Relaxed structures: BAs

The amount of Ge in BAs was varied, by putting it in place of one As atom (site 1 of 2) in cells of 36, 16 and 8 atoms. In each cell the atoms and the lattice relaxed.

Ge substituting for As (site 1 of 2) in BAs (P-6m2), 5.56% Ge, relaxed in rev-vdW-DF2 (VASP):
{"group": "R3m", "cell": {"a": 10.181, "c": 21.928}, "sites": [["As", "3a", 0, 0, 0.1102], ["As", "3a", 0, 0, 0.4447], ["As", "9b", 0.1111, 0.2222, 0.6106], ["As", "9b", 0.1111, 0.2222, 0.9433], ["As", "9b", 0.1111, 0.2222, 0.2776], ["As", "18c", 0.0005, 0.3344, 0.1101], ["B", "3a", 0, 0, 0.2795], ["B", "3a", 0, 0, 0.615], ["B", "3a", 0, 0, 0.9444], ["B", "9b", 0.2214, 0.4429, 0.444], ["B", "9b", 0.222, 0.444, 0.111], ["B", "9b", 0.2221, 0.4441, 0.7772], ["B", "18c", 0.0001, 0.3334, 0.613], ["Ge", "3a", 0, 0, 0.7768]]}

Ge substituting for As (site 1 of 2) in BAs (P-6m2), 12.5% Ge, relaxed in rev-vdW-DF2 (VASP):
{"group": "P-6m2", "cell": {"a": 6.804, "c": 7.182}, "sites": [["As", "1f", "2/3", "1/3", 0.5], ["As", "3j", 0.5014, 0.0027, 0], ["As", "3k", 0.1668, 0.3337, 0.5], ["B", "1b", 0, 0, 0.5], ["B", "1c", "1/3", "2/3", 0], ["B", "3j", 0.3343, 0.1672, 0], ["B", "3k", 0.0001, 0.5001, 0.5], ["Ge", "1a", 0, 0, 0]]}

Ge substituting for As (site 1 of 2) in BAs (P-6m2), 25% Ge, relaxed in rev-vdW-DF2 (VASP):
8
Lattice="3.4291 0 0 -1.7146 2.9697 0 0 0 12.5556" pbc="T T T"
B 0 0 0
Ge 0 1.98 0
B 0 1.98 2.475
As 1.715 0.99 2.965
B 0 0 6.278
As 0 1.98 6.278
As 1.715 0.99 9.591
B 0 1.98 10.081
